Relaxed structures: TiV3

One point defect at a time was put into TiV3: Ti vacancy; V-on-Ti antisite; V vacancy (next to 4 Ti and 4 V). The perfect cell has 32 atoms. Its lattice was held, and the atoms relaxed.

TiV3 (Fm-3m), relaxed in PBEsol:
{"group": "Fm-3m", "cell": {"a": 6.032}, "sites": [["Ti", "4a", 0, 0, 0], ["V", "4b", 0, 0, 0.5], ["V", "8c", 0.25, 0.25, 0.25]]}

A neutral Ti vacancy in TiV3 (Fm-3m), 32-atom cell, relaxed in r2SCAN:
{"group": "Fm-3m", "cell": {"a": 12.178}, "sites": [["Ti", "4b", 0, 0, 0.5], ["Ti", "24d", 0, 0.25, 0.25], ["V", "8c", 0.25, 0.25, 0.25], ["V", "24e", 0, 0, 0.2594], ["V", "32f", 0.1123, 0.1123, 0.1123], ["V", "32f", 0.1267, 0.1267, 0.3733]]}

A neutral Ti vacancy in TiV3 (Fm-3m), 32-atom cell, relaxed in PBEsol:
{"group": "Fm-3m", "cell": {"a": 12.064}, "sites": [["Ti", "4b", 0, 0, 0.5], ["Ti", "24d", 0, 0.25, 0.25], ["V", "8c", 0.25, 0.25, 0.25], ["V", "24e", 0, 0, 0.2589], ["V", "32f", 0.1128, 0.1128, 0.1128], ["V", "32f", 0.1273, 0.1273, 0.3727]]}

A neutral V-on-Ti antisite in TiV3 (Fm-3m), 32-atom cell, relaxed in r2SCAN:
{"group": "Fm-3m", "cell": {"a": 12.178}, "sites": [["Ti", "4b", 0, 0, 0.5], ["Ti", "24d", 0, 0.25, 0.25], ["V", "4a", 0, 0, 0], ["V", "8c", 0.25, 0.25, 0.25], ["V", "24e", 0, 0, 0.2516], ["V", "32f", 0.1208, 0.1208, 0.1208], ["V", "32f", 0.1251, 0.1251, 0.3749]]}

A neutral V-on-Ti antisite in TiV3 (Fm-3m), 32-atom cell, relaxed in PBEsol:
{"group": "Fm-3m", "cell": {"a": 12.064}, "sites": [["Ti", "4b", 0, 0, 0.5], ["Ti", "24d", 0, 0.25, 0.25], ["V", "4a", 0, 0, 0], ["V", "8c", 0.25, 0.25, 0.25], ["V", "24e", 0, 0, 0.2511], ["V", "32f", 0.1213, 0.1213, 0.1213], ["V", "32f", 0.1253, 0.1253, 0.3747]]}

A neutral V vacancy (next to 4 Ti and 4 V) in TiV3 (Fm-3m), 32-atom cell, relaxed in r2SCAN:
{"group": "F-43m", "cell": {"a": 12.178}, "sites": [["Ti", "16e", 0.1026, 0.1026, 0.1026], ["Ti", "16e", 0.1311, 0.1311, 0.6311], ["V", "4b", 0, 0, 0.5], ["V", "4c", 0.25, 0.25, 0.25], ["V", "4d", 0.25, 0.25, 0.75], ["V", "16e", 0.1257, 0.1257, 0.3743], ["V", "16e", 0.1259, 0.1259, 0.8741], ["V", "24f", 0, 0, 0.2649], ["V", "24g", 0.0124, 0.25, 0.25]]}

A neutral V vacancy (next to 4 Ti and 4 V) in TiV3 (Fm-3m), 32-atom cell, relaxed in PBEsol:
{"group": "F-43m", "cell": {"a": 12.064}, "sites": [["Ti", "16e", 0.1044, 0.1044, 0.1044], ["Ti", "16e", 0.1298, 0.1298, 0.6298], ["V", "4b", 0, 0, 0.5], ["V", "4c", 0.25, 0.25, 0.25], ["V", "4d", 0.25, 0.25, 0.75], ["V", "16e", 0.126, 0.126, 0.874], ["V", "16e", 0.1261, 0.1261, 0.3739], ["V", "24f", 0, 0, 0.263], ["V", "24g", 0.009, 0.25, 0.25]]}
